Computed properties of Zr4Ta2C5 (C2/m)

The starting structure is a calculated one, made by putting other elements into a structure from the Materials Project or the Crystallography Open Database and relaxing it with the learned potential PET-OMat.

Structure relaxed by r2SCAN in our DFT code. Relaxed separately: the hybrid HSE06 (our DFT code) and PBEsol (our DFT code).

Computing times, on virtual CPUs of a shared AMD EPYC server
Method | k-points | One run
r2SCAN (our DFT code) | 7×7×6 | 2 min on 1 CPU
PBEsol (our DFT code) | 7×7×6 | 54 s on 1 CPU
SCAN (VASP) | 7×7×6 | not given
HSE06 (our DFT code) | 7×7×6 | 76 s on 6 CPUs
HSE03+SOC (our DFT code) | 7×7×6 | 4.3 min on 16 CPUs
One run is the wall time to compute the 11-atom cell from scratch, at fixed geometry with those k-points, plus any analysis of its bands, orbitals and charges, which differs between methods.

The formation energy's elemental references include diamond-cubic C. HSE06 tends to make a metal's bands too wide and its moments too large, so a GGA is often nearer to measurement. The density of states is a broadened average over interpolated bands, and can be 20% or more from the value at the Fermi level itself.

The crystal is monoclinic (C2/m). Its primitive cell in extended XYZ format, in Å:
11
Lattice="2.8541 -4.8773 -0.0016 2.8541 4.8773 -0.0016 -2.0345 0 5.3166" pbc="T T T"
C 0 0 0
C 2.854 -1.565 -0.002
C 2.854 1.565 -0.002
C 1.837 -3.339 2.657
C 1.837 3.339 2.657
Zr 0.895 1.708 1.331
Zr 2.778 -1.708 3.983
Zr 2.778 1.708 3.983
Zr 0.895 -1.708 1.331
Ta -0.263 0 4.105
Ta 3.936 0 1.208

At 0 K, PBEsol finds no imaginary vibration at the zone centre.

Property | r2SCAN | HSE06 | PBEsol
Formation energy (eV/atom) | −0.977 | −0.969 | −0.889
Volume per atom (Å³) | 13.45 | 13.30 | 13.15
Bulk modulus (GPa) | 221 | n/a | 226
Density of states within 0.4 eV of E_F (states/eV per atom) | 0.27 | 0.23 | 0.29
Shear modulus (GPa) | 159 | n/a | 158
Debye temperature from elasticity (K) | 586 | n/a | 584

It has no band gap in r2SCAN, and the states at the Fermi level are mainly Zr d and Ta d. It has none in HSE06 or HSE03+SOC either.